Relaxed structures: BaAu2AgGa

One point defect at a time was put into BaAu2AgGa: Ga vacancy; Au vacancy. The perfect cell has 25 atoms. Its lattice was held, and the atoms relaxed.

BaAu2AgGa (I-4m2), relaxed in PBEsol:
{"group": "I-4m2", "cell": {"a": 4.434, "c": 11.732}, "sites": [["Ag", "2d", 0, 0.5, 0.75], ["Au", "4e", 0, 0, 0.3824], ["Ba", "2a", 0, 0, 0], ["Ga", "2c", 0, 0.5, 0.25]]}

A neutral Ga vacancy in BaAu2AgGa (I-4m2), 25-atom cell, relaxed in r2SCAN:
{"group": "I-4", "cell": {"a": 10.082, "c": 11.753}, "sites": [["Ag", "2d", 0, 0.5, 0.75], ["Ag", "8g", 0.08, 0.2264, 0.2445], ["Au", "4e", 0, 0, 0.1219], ["Au", "8g", 0.0976, 0.7167, 0.6412], ["Au", "8g", 0.1101, 0.7149, 0.4054], ["Ba", "2b", 0, 0, 0.5], ["Ba", "8g", 0.0923, 0.6967, 0.991], ["Ga", "8g", 0.1164, 0.1905, 0.7546]]}

A neutral Ga vacancy in BaAu2AgGa (I-4m2), 25-atom cell, relaxed in PBEsol:
{"group": "I-4", "cell": {"a": 9.915, "c": 11.732}, "sites": [["Ag", "2d", 0, 0.5, 0.75], ["Ag", "8g", 0.0749, 0.2432, 0.2425], ["Au", "4e", 0, 0, 0.1267], ["Au", "8g", 0.093, 0.7269, 0.6501], ["Au", "8g", 0.1034, 0.7093, 0.4175], ["Ba", "2b", 0, 0, 0.5], ["Ba", "8g", 0.091, 0.7009, 0.9807], ["Ga", "8g", 0.1335, 0.1845, 0.7545]]}

A neutral Au vacancy in BaAu2AgGa (I-4m2), 25-atom cell, relaxed in r2SCAN:
24
Lattice="6.763 -2.2543 5.8764 -2.2543 -6.763 5.8764 -2.2543 -6.763 -5.8764" pbc="T T T"
Ga -2.254 -9.017 -2.932
Au -1.91 -6.741 -1.6
Ba 0.052 -8.985 0.033
Ba 4.444 -9.014 0.09
Ba 0.064 -4.512 0.09
Au -2.185 -11.344 1.301
Au 2.278 -2.077 1.348
Au 2.254 -6.763 1.912
Ag -2.254 -9.017 2.835
Ga 0.005 -11.215 2.858
Ga -0.231 -6.803 2.934
Ga 4.74 -6.723 2.934
Ag 2.381 -9.289 3.026
Ag 2.128 -4.237 3.026
Ag -1.48 -13.49 3.13
Au -0.345 -4.53 4.277
Au -0.023 -9.072 4.424
Au 4.531 -4.454 4.424
Ba 2.254 -6.763 5.616
Ba 2.202 -11.304 5.909
Au 4.439 -8.945 7.177
Au 4.485 -4.686 7.224
Ga 2.249 -9.074 8.734
Ag 3.735 -6.799 9.006

A neutral Au vacancy in BaAu2AgGa (I-4m2), 25-atom cell, relaxed in PBEsol:
24
Lattice="6.6509 -2.217 5.8659 -2.217 -6.6509 5.8659 -2.217 -6.6509 -5.8659" pbc="T T T"
Ga -2.217 -8.868 -2.938
Au -1.887 -6.632 -1.571
Ba 0.056 -8.84 0.033
Ba 4.344 -8.849 0.098
Ba 0.09 -4.453 0.098
Au -2.14 -11.17 1.258
Au 2.23 -2.01 1.339
Au 2.217 -6.651 1.899
Ag -2.217 -8.868 2.802
Ga 0.008 -11.018 2.862
Ga -0.252 -6.692 2.931
Ga 4.686 -6.61 2.931
Ag 2.319 -9.151 3.021
Ag 2.115 -4.15 3.021
Ag -1.464 -13.255 3.128
Au -0.33 -4.453 4.295
Au -0.043 -8.907 4.45
Au 4.477 -4.395 4.45
Ba 2.217 -6.651 5.579
Ba 2.161 -11.113 5.899
Au 4.357 -8.782 7.124
Au 4.42 -4.641 7.205
Ga 2.209 -8.934 8.728
Ag 3.681 -6.697 8.993
